Relaxed structures: AgSe

Films of AgSe with (110) faces were cut to different thicknesses. Each has the bulk's composition, and bare surfaces. The in-plane lattice was held at the bulk's, and all atoms relaxed.

The (110) surface of AgSe (F-43m), 4.2 Å film, relaxed in PBE (VASP):
4
Lattice="5.9653 0 0 0 4.2181 0 0 0 15.109" pbc="T T F"
Se 4.259 0 6.32
Ag 3.198 2.109 7.209
Ag 0.215 0 7.9
Se 1.276 2.109 8.789

The (110) surface of AgSe (F-43m), 8.4 Å film, relaxed in PBE (VASP):
8
Lattice="5.9653 0 0 0 4.2181 0 0 0 19.3271" pbc="T T F"
Se 4.398 0 6.317
Ag 3.283 2.109 7.066
Ag 5.835 0 8.417
Se 1.396 2.109 8.717
Se 4.379 0 10.61
Ag 2.853 2.109 10.911
Ag 0.301 0 12.261
Se 1.415 2.109 13.01

The (110) surface of AgSe (F-43m), 10.5 Å film, relaxed in PBE (VASP):
10
Lattice="5.9653 0 0 0 4.2181 0 0 0 21.4362" pbc="T T F"
Se 4.438 0 6.283
Ag 3.367 2.109 7.16
Ag 5.772 0 8.458
Se 1.352 2.109 8.689
Se 4.49 0 10.718
Ag 2.936 2.109 10.718
Se 1.352 2.109 12.748
Ag 5.772 0 12.978
Ag 3.367 2.109 14.276
Se 4.438 0 15.154
